Cr6Ni16Si7 (Fm-3m)

The starting structure is Materials Project mp-541940.

Method
VASP relaxed the atoms and the lattice in PBE, with PBE PAW potentials (Si, Cr_pv, Ni_pv), a 520 eV cutoff, Gaussian smearing of 0.1 eV and 4×4×4 k-points along the computed cell's own vectors. The spins are collinear and spin–orbit coupling is left out, so no moment has an orbital part. An atom's moment is the part within a sphere round it, so the atoms' moments needn't add up to the cell's.

Computing times, on virtual CPUs of a shared server
Method | k-points | Work | Runs | Total CPU time
PBE (VASP) | 4×4×4 | 1 cell of 29 atoms, relaxed | 6 | 4.2 h
A total includes any relaxation, mostly from another method's geometry, and further runs for band edges, spin states, other properties or references, whose cells and meshes can differ.

The PBE formation energy is against the pure elements, each relaxed by the same method, and has no fitted corrections. In a test on known compounds, such values lay typically 0.05 eV per atom from measured enthalpies, and over 0.18 in one case of ten. It doesn't show whether the crystal is stable against other compounds.

Structure
The crystal is cubic (Fm-3m). Its 29-atom cell in JSON:
{"lattice_angstrom": [[0.0, 5.5, 5.5], [5.5, 0.0, 5.5], [5.5, 5.5, 0.0]], "species": ["Si", "Si", "Si", "Si", "Si", "Si", "Si", "Cr", "Cr", "Cr", "Cr", "Cr", "Cr", "Ni", "Ni", "Ni", "Ni", "Ni", "Ni", "Ni", "Ni", "Ni", "Ni", "Ni", "Ni", "Ni", "Ni", "Ni", "Ni"], "fractional": [[0.5, 0.5, 0.5], [0.5, 0.5, 0.0], [0.0, 0.5, 0.5], [0.5, 0.0, 0.0], [0.0, 0.0, 0.5], [0.0, 0.5, 0.0], [0.5, 0.0, 0.5], [0.1565, 0.1565, 0.8435], [0.1565, 0.8435, 0.8435], [0.8435, 0.1565, 0.1565], [0.1565, 0.8435, 0.1565], [0.8435, 0.1565, 0.8435], [0.8435, 0.8435, 0.1565], [0.8323, 0.5031, 0.8323], [0.1677, 0.1677, 0.4969], [0.4969, 0.1677, 0.1677], [0.1677, 0.1677, 0.1677], [0.5031, 0.8323, 0.8323], [0.8323, 0.8323, 0.8323], [0.8323, 0.8323, 0.5031], [0.1677, 0.4969, 0.1677], [0.6172, 0.1485, 0.6172], [0.3828, 0.3828, 0.8515], [0.8515, 0.3828, 0.3828], [0.3828, 0.3828, 0.3828], [0.1485, 0.6172, 0.6172], [0.6172, 0.6172, 0.6172], [0.6172, 0.6172, 0.1485], [0.3828, 0.8515, 0.3828]]}

Spin moments in μB, in the same order of atoms:
PBE: 0.00 0.00 0.00 0.00 0.00 0.00 0.00 0.00 0.00 0.00 0.00 0.00 0.00 0.00 0.00 0.00 0.00 0.00 0.00 0.00 0.00 0.00 0.00 0.00 0.00 0.00 0.00 0.00 0.00

Results
Net spin moment of the 29-atom cell: PBE gives 0.00 μB
Formation energy: PBE gives −0.317 eV/atom
Volume: PBE gives 11.47 Å³ per atom

In PBE the state given has no atom with a moment of 0.1 μB or more, and no gap or one of under 0.1 eV. Its spins started with sizes of 3 μB on Cr and 1.5 μB on Ni. The crystal was relaxed from a start with parallel spins. No antiparallel start was tried, and one might keep its moments. The relaxation kept the symmetry of the atoms and their starting spins. Any distortions of under 0.02 Å were then averaged out.